Relaxed structures: Sc3In3Ga2N8

One point defect at a time was put into Sc3In3Ga2N8: N vacancy (site 1 of 5); In vacancy (site 1 of 2); Ga-on-In antisite (site 2 of 2). The perfect cell has 48 atoms. Its lattice was held, and the atoms relaxed.

A neutral N vacancy (site 1 of 5) in Sc3In3Ga2N8 (C2/m), 48-atom cell, relaxed in r2SCAN:
47
Lattice="4.9796 -6.8245 -0.0052 -4.9796 -6.8245 0.0052 4.037 0 -8.0826" pbc="T T T"
N 3.992 -9.164 -8.029
N 3.992 -4.485 -8.029
N 8.925 -6.825 -7.907
N 1.162 -9.097 -7.058
Sc 6.004 -9.098 -7.083
Sc 1.049 -6.825 -7.094
N 6.143 -6.825 -7.051
N 1.162 -4.552 -7.058
Sc 6.004 -4.551 -7.083
Ga 3.071 -9.143 -6.184
Ga 3.071 -4.506 -6.184
N 2.979 -6.825 -6.051
N 2.973 -11.316 -6.009
Ga -1.935 -6.825 -6.026
N 2.973 -2.333 -6.009
In 0.045 -9.106 -5.061
N 4.933 -9.089 -5.122
N 0.01 -6.825 -5.08
In 5.022 -6.825 -5.099
N 4.933 -4.56 -5.122
In 0.045 -4.543 -5.061
Sc 2.054 -6.825 -4.173
Sc 2.053 -11.377 -4.053
Sc 2.053 -2.272 -4.053
N -2.928 -6.825 -4.015
N 1.953 -9.068 -3.932
N 1.953 -4.581 -3.932
In 3.978 -9.072 -3.039
In 3.978 -4.577 -3.039
N -0.931 -9.119 -2.934
In -0.816 -6.825 -2.926
N 4.097 -6.825 -2.923
N -0.931 -4.53 -2.934
Ga -3.88 -6.825 -2.182
N 1.032 -11.344 -2.052
Ga 1.03 -9.271 -2.091
Ga 1.03 -4.379 -2.091
N 1.032 -2.305 -2.052
Sc -1.987 -9.097 -0.994
N 2.815 -9.057 -1.021
N -2.226 -6.825 -1.034
Sc -1.987 -4.552 -0.994
N 2.815 -4.592 -1.021
Sc 3.065 -6.825 -0.929
In 0.066 -6.825 -0.11
In 0.004 -11.407 -0.001
In 0.004 -2.242 -0.001

A neutral N vacancy (site 1 of 5) in Sc3In3Ga2N8 (C2/m), 48-atom cell, relaxed in PBEsol:
47
Lattice="4.9634 -6.8052 0.0019 -4.9634 -6.8052 -0.0019 4.0123 0 -8.0505" pbc="T T T"
N 3.981 -9.134 -8.024
N 3.981 -4.477 -8.024
N -1.029 -6.805 -7.881
Sc 5.98 -9.07 -7.051
Sc 1.04 -6.805 -7.07
Sc 5.98 -4.54 -7.051
N 1.157 -9.072 -7.041
N 6.113 -6.805 -7.034
N 1.157 -4.538 -7.041
Ga 3.052 -9.108 -6.153
Ga 3.052 -4.502 -6.153
N 2.948 -11.284 -5.985
Ga -1.936 -6.805 -5.996
N 2.956 -6.805 -6.023
N 2.948 -2.326 -5.985
N 4.908 -9.063 -5.107
N 0.012 -6.805 -5.067
In 5.001 -6.805 -5.076
N 4.908 -4.547 -5.107
In 0.038 -9.081 -5.047
In 0.038 -4.529 -5.047
Sc 2.043 -6.805 -4.153
Sc 2.042 -11.342 -4.028
N -2.922 -6.805 -4.012
Sc 2.042 -2.268 -4.028
N 1.933 -9.037 -3.909
N 1.933 -4.573 -3.909
In 3.958 -9.048 -3.022
In 3.958 -4.562 -3.022
N -0.949 -9.092 -2.931
In -0.823 -6.805 -2.92
N 4.064 -6.805 -2.91
N -0.949 -4.518 -2.931
Ga -3.88 -6.805 -2.163
Ga 1.01 -9.234 -2.06
Ga 1.01 -4.377 -2.06
N 1.032 -11.321 -2.048
N 1.032 -2.289 -2.048
Sc -1.986 -9.074 -0.993
N 2.81 -9.03 -1.007
N -2.212 -6.805 -1.025
N 2.81 -4.58 -1.007
Sc -1.986 -4.537 -0.993
Sc 3.068 -6.805 -0.916
In 0.069 -6.805 -0.122
In 0.003 -11.374 -0.001
In 0.003 -2.236 -0.001

A neutral In vacancy (site 1 of 2) in Sc3In3Ga2N8 (C2/m), 48-atom cell, spin-polarized, relaxed in r2SCAN:
47
Lattice="4.9796 -6.8245 -0.0052 -4.9796 -6.8245 0.0052 4.037 0 -8.0826" pbc="T T T"
N -1.004 -6.825 -7.713
Sc 6.061 -9.093 -7.109
Sc 1.113 -6.825 -7.075
N 6.117 -6.825 -7.057
Sc 6.061 -4.556 -7.109
N 1.216 -9.108 -7.043
N 1.216 -4.541 -7.043
Ga 3.105 -9.179 -6.251
Ga 3.105 -4.47 -6.251
N 2.999 -11.246 -6.013
N 2.992 -6.825 -6.026
N 2.999 -2.403 -6.013
Ga -1.982 -6.825 -5.939
N 4.859 -9.09 -5.18
N -0.055 -6.825 -5.175
N 4.859 -4.559 -5.18
In 4.962 -6.825 -5.064
In 0.009 -9.082 -5.032
In 0.009 -4.567 -5.032
N 6.983 -6.825 -4.211
Sc 2.077 -11.354 -3.997
Sc 1.923 -6.825 -4.007
Sc 2.077 -2.295 -3.997
N 1.827 -9.107 -3.794
N 1.827 -4.542 -3.794
N 3.824 -6.825 -3.058
N -0.99 -9.22 -2.957
In 3.985 -9.04 -3.011
In 3.985 -4.609 -3.011
N -0.99 -4.429 -2.957
Ga -3.4 -6.825 -2.25
N 1.072 -11.737 -2.069
Ga 0.812 -8.786 -2.094
Ga 0.812 -4.863 -2.094
N 1.072 -1.912 -2.069
N 1.092 -6.825 -1.957
Sc -1.969 -9.111 -1.034
N 2.943 -9.07 -0.964
Sc 3.048 -6.825 -0.981
N 2.943 -4.58 -0.964
Sc -1.969 -4.538 -1.034
N -2.023 -6.825 -0.879
In 0.061 -11.449 -0.051
N 0.057 -9.144 -0.089
N 0.057 -4.506 -0.089
In 0.061 -2.2 -0.051
In -0.006 -6.825 -0.021

A neutral In vacancy (site 1 of 2) in Sc3In3Ga2N8 (C2/m), 48-atom cell, spin-polarized, relaxed in PBEsol (doubtful):
47
Lattice="4.9634 -6.8052 0.0019 -4.9634 -6.8052 -0.0019 4.0123 0 -8.0505" pbc="T T T"
N -1.042 -6.805 -7.743
Sc 5.99 -9.059 -7.075
N 6.061 -6.805 -7.052
Sc 5.99 -4.551 -7.075
N 1.2 -9.08 -7.022
Sc 1.055 -6.805 -7.043
N 1.2 -4.531 -7.022
N 2.959 -11.247 -6.002
Ga 2.98 -9.126 -6.032
N 2.954 -6.805 -5.992
Ga 2.98 -4.485 -6.032
N 2.959 -2.363 -6.002
Ga -1.937 -6.805 -5.924
N 4.83 -9.071 -5.165
N 4.83 -4.54 -5.165
N -0.004 -6.805 -5.137
In -0.013 -9.045 -5.009
In 4.948 -6.805 -5.047
In -0.013 -4.566 -5.009
N 6.962 -6.805 -4.188
Sc 2.091 -11.352 -3.977
Sc 1.884 -6.805 -4.004
Sc 2.091 -2.258 -3.977
N 1.885 -9.09 -3.89
N 1.885 -4.52 -3.89
N -0.966 -9.185 -2.955
In 3.996 -9.021 -2.988
N 3.841 -6.805 -3.025
In 3.996 -4.589 -2.988
N -0.966 -4.426 -2.955
Ga -3.427 -6.805 -2.238
N 1.083 -11.675 -2.06
Ga 0.875 -8.798 -2.073
Ga 0.875 -4.813 -2.073
N 1.083 -1.936 -2.06
N 1.102 -6.805 -1.98
Sc -1.939 -9.076 -1.017
N 2.881 -9.052 -0.989
Sc 3.049 -6.805 -0.976
N 2.881 -4.558 -0.989
Sc -1.939 -4.535 -1.017
N -2.028 -6.805 -0.88
N 0.072 -9.123 -0.141
N 0.072 -4.488 -0.141
In 0.038 -11.388 -0.035
In -0.019 -6.805 -0.02
In 0.038 -2.223 -0.035

A neutral Ga-on-In antisite (site 2 of 2) in Sc3In3Ga2N8 (C2/m), 48-atom cell, relaxed in r2SCAN:
{"group": "C2/m", "cell": {"a": 9.959, "b": 13.649, "c": 9.035, "beta": 116.6}, "sites": [["Ga", "2b", 0, 0.5, 0], ["Ga", "4i", 0.018, 0, 0.2602], ["Ga", "8j", 0.0008, 0.3467, 0.7558], ["In", "4g", 0, 0.1662, 0], ["In", "4i", 0.2488, 0, 0.6312], ["In", "8j", 0.2497, 0.3328, 0.6266], ["N", "2a", 0, 0, 0], ["N", "2c", 0, 0, 0.5], ["N", "4g", 0, 0.3312, 0], ["N", "4h", 0, 0.3313, 0.5], ["N", "4i", 0.0009, 0.5, 0.7491], ["N", "4i", 0.225, 0.5, 0.1064], ["N", "4i", 0.2491, 0, 0.3704], ["N", "8j", 0.0049, 0.1488, 0.7483], ["N", "8j", 0.2302, 0.333, 0.8709], ["N", "8j", 0.2333, 0.3328, 0.3626], ["Sc", "2d", 0, 0.5, 0.5], ["Sc", "4h", 0, 0.1668, 0.5], ["Sc", "4i", 0.2497, 0, 0.1208], ["Sc", "8j", 0.2472, 0.3353, 0.1217]]}

A neutral Ga-on-In antisite (site 2 of 2) in Sc3In3Ga2N8 (C2/m), 48-atom cell, relaxed in PBEsol:
{"group": "C2/m", "cell": {"a": 9.927, "b": 13.61, "c": 8.995, "beta": 116.47}, "sites": [["Ga", "2b", 0, 0.5, 0], ["Ga", "4i", 0.0151, 0, 0.2586], ["Ga", "8j", 0.0007, 0.3457, 0.7551], ["In", "4g", 0, 0.1668, 0], ["In", "4i", 0.2488, 0, 0.631], ["In", "8j", 0.2498, 0.1671, 0.3731], ["N", "2a", 0, 0, 0], ["N", "2c", 0, 0, 0.5], ["N", "4g", 0, 0.3323, 0], ["N", "4h", 0, 0.3315, 0.5], ["N", "4i", 0.0015, 0.5, 0.7498], ["N", "4i", 0.2282, 0.5, 0.1072], ["N", "4i", 0.2489, 0, 0.3699], ["N", "8j", 0.0055, 0.1502, 0.7481], ["N", "8j", 0.2308, 0.3329, 0.8718], ["N", "8j", 0.2341, 0.3327, 0.3627], ["Sc", "2d", 0, 0.5, 0.5], ["Sc", "4h", 0, 0.1672, 0.5], ["Sc", "4i", 0.2493, 0, 0.1211], ["Sc", "8j", 0.2474, 0.3353, 0.1217]]}
